Relaxed structures: FeBiI

Films of FeBiI with (100) faces were cut to different thicknesses. Each has the bulk's composition, and bare surfaces. Indices refer to the conventional cell of the ordered crystal (Pmn21). The in-plane lattice was held at the bulk's, and all atoms relaxed.

The (100) surface of FeBiI (Pmn21), 3.7 Å film, spin-polarized, relaxed in PBEsol (VASP):
6
Lattice="5.8386 0 0 0 6.5211 0 0 0 14.867" pbc="T T F"
I 3.342 5.269 6.105
Bi 5.614 1.299 6.54
Fe 4.21 3.214 7.355
Fe 1.628 6.474 7.512
Bi 0.225 4.559 8.327
I 2.496 2.009 8.762

The (100) surface of FeBiI (Pmn21), 5.6 Å film, spin-polarized, relaxed in PBEsol (VASP):
9
Lattice="5.8386 0 0 0 6.5211 0 0 0 16.7341" pbc="T T F"
I 3.215 5.474 6.45
Bi 5.677 1.056 6.584
Fe 4.359 3.183 7.126
Fe 1.485 0.021 8.367
I 2.459 2.249 8.367
Bi 0.309 4.387 8.367
Fe 4.359 3.183 9.608
Bi 5.677 1.056 10.15
I 3.215 5.474 10.284

The (100) surface of FeBiI (Pmn21), 7.5 Å film, spin-polarized, relaxed in PBEsol (VASP):
12
Lattice="5.8386 0 0 0 6.5211 0 0 0 18.6011" pbc="T T F"
I 3.247 5.443 6.386
Bi 5.756 1.1 6.653
Fe 4.362 3.193 6.974
Bi 0.23 4.299 8.449
Fe 1.487 0.005 8.455
I 2.639 2.263 8.464
Fe 4.351 3.266 10.146
I 3.2 5.524 10.137
Bi 5.609 1.038 10.153
Fe 1.476 6.453 11.628
Bi 0.083 4.361 11.948
I 2.591 2.182 12.216

The (100) surface of FeBiI (Pmn21), 9.3 Å film, spin-polarized, relaxed in PBEsol (VASP):
15
Lattice="5.8386 0 0 0 6.5211 0 0 0 20.4682" pbc="T T F"
I 3.201 5.456 6.385
Bi 5.726 1.112 6.635
Fe 4.343 3.213 6.911
Fe 1.478 6.505 8.324
I 2.625 2.262 8.411
Bi 0.18 4.288 8.448
Bi 5.726 0.986 10.234
Fe 4.325 3.218 10.234
I 3.116 5.553 10.234
Bi 0.18 4.288 12.021
I 2.625 2.262 12.057
Fe 1.478 6.505 12.144
Fe 4.343 3.213 13.558
Bi 5.726 1.112 13.834
I 3.201 5.456 14.083
